Relaxed structures: Cu3VS4

In Cu3VS4, a fraction x of the S atoms was replaced by Se. Every composition used one cell of 8 atoms with 4 of these sites, and the atoms and the lattice relaxed.

Cu3VS4 (P-43m), relaxed in PBE (VASP):
{"group": "P-43m", "cell": {"a": 5.435}, "sites": [["Cu", "3d", 0, 0, 0.5], ["S", "4e", 0.2355, 0.2355, 0.2355], ["V", "1a", 0, 0, 0]]}

Cu3VS4 (P-43m), relaxed in LDA (GPAW):
{"group": "P-43m", "cell": {"a": 5.254}, "sites": [["Cu", "3d", 0, 0, 0.5], ["S", "4e", 0.2407, 0.2407, 0.2407], ["V", "1a", 0, 0, 0]]}

Cu3VSeS3 (R3m), relaxed in PBE (VASP):
{"group": "R3m", "cell": {"a": 7.839, "c": 9.305}, "sites": [["Cu", "9b", 0.0053, 0.5026, 0.4974], ["S", "9b", 0.1797, 0.3594, 0.5851], ["Se", "3a", 0, 0, 0.253], ["V", "3a", 0, 0, 0.9995]]}

Cu3VSeS3 (R3m), relaxed in LDA (GPAW):
{"group": "R3m", "cell": {"a": 7.572, "c": 8.99}, "sites": [["Cu", "9b", 0.005, 0.5025, 0.4975], ["S", "9b", 0.1763, 0.3525, 0.5831], ["Se", "3a", 0, 0, 0.2586], ["V", "3a", 0, 0, 0.9997]]}

Cu3VSe2S2 (Cmm2), relaxed in PBE (VASP):
{"group": "Cmm2", "cell": {"a": 7.686, "b": 7.982, "c": 5.538}, "sites": [["Cu", "2a", 0, 0, 0.4933], ["Cu", "4c", 0.25, 0.25, 0.0113], ["S", "4e", 0, 0.226, 0.2344], ["Se", "4d", 0.2479, 0.5, 0.7572], ["V", "2a", 0, 0, 0.0007]]}

Cu3VSe2S2 (Cmm2), relaxed in LDA (GPAW):
{"group": "Cmm2", "cell": {"a": 7.424, "b": 7.706, "c": 5.342}, "sites": [["Cu", "2a", 0, 0, 0.4944], ["Cu", "4c", 0.25, 0.25, 0.0104], ["S", "4e", 0, 0.2311, 0.2401], ["Se", "4d", 0.2421, 0.5, 0.752], ["V", "2a", 0, 0, 0.0005]]}

Cu3VSe3S (R3m), relaxed in PBE (VASP):
{"group": "R3m", "cell": {"a": 7.835, "c": 9.874}, "sites": [["Cu", "9b", 0.1698, 0.3396, 0.8358], ["S", "3a", 0, 0, 0.2254], ["Se", "9b", 0.1687, 0.3374, 0.5889], ["V", "3a", 0, 0, 0.0004]]}

Cu3VSe3S (R3m), relaxed in LDA (GPAW):
{"group": "R3m", "cell": {"a": 7.554, "c": 9.526}, "sites": [["Cu", "9b", 0.1693, 0.3386, 0.8357], ["S", "3a", 0, 0, 0.2305], ["Se", "9b", 0.0039, 0.5019, 0.2541], ["V", "3a", 0, 0, 0.0003]]}

Cu3VSe4 (P-43m), relaxed in PBE (VASP):
{"group": "P-43m", "cell": {"a": 5.648}, "sites": [["Cu", "3d", 0, 0, 0.5], ["Se", "4e", 0.2419, 0.2419, 0.2419], ["V", "1a", 0, 0, 0]]}

Cu3VSe4 (P-43m), relaxed in LDA (GPAW):
{"group": "P-43m", "cell": {"a": 5.441}, "sites": [["Cu", "3d", 0, 0, 0.5], ["Se", "4e", 0.2478, 0.2478, 0.2478], ["V", "1a", 0, 0, 0]]}
